Trigonal Mo2CoPtSi2 from first principles

This crystal was built from Mo2CoNiSi2 (R-3m; itself made from NiSi2 by substitution) by replacing Ni by Pt.

How was it computed?
We optimised the atoms and lattice with plane-wave PBEsol in VASP, keeping the symmetry.

Computing times, on virtual CPUs of a shared server
Method | k-points | One run
PBEsol (VASP) | 11×11×11 | 2.5 min on 4 CPUs
r2SCAN (VASP) | 11×11×11 | 14 min on 4 CPUs
One run is the wall time to compute the 6-atom cell from scratch, at fixed geometry with those k-points, plus any analysis of its bands, orbitals and charges, which differs between methods.

A machine-learned potential finds that this structure, once disturbed, distorts and gains at least 359 meV per atom. The density of states is a broadened average over interpolated bands, and can be 20% or more from the value at the Fermi level itself. The properties listed below are for a state with no moment on Co.

Where are the atoms?
{"space_group": "R-3m (No. 166, hexagonal axes)", "abc_angstrom": [4.169, 4.169, 18.781], "angles": [90, 90, 120], "sites": [["Si", "6c", 0, 0, 0.3684], ["Co", "3a", 0, 0, 0], ["Pt", "3b", 0, 0, 0.5], ["Mo", "6c", 0, 0, 0.1253]]}

What does the calculation predict?
Property | PBEsol
Formation energy (eV/atom) | 0.128
Volume per atom (Å³) | 15.70
Density of states at E_F (states/eV per atom) | 0.83

It has no band gap in PBEsol, and the states at the Fermi level are mainly Mo d. The machine-learned potential MACE-MPA-0 has no result, as it relaxes the crystal to another structure.

What is known of its stability?
In PBEsol it is unstable against its elements.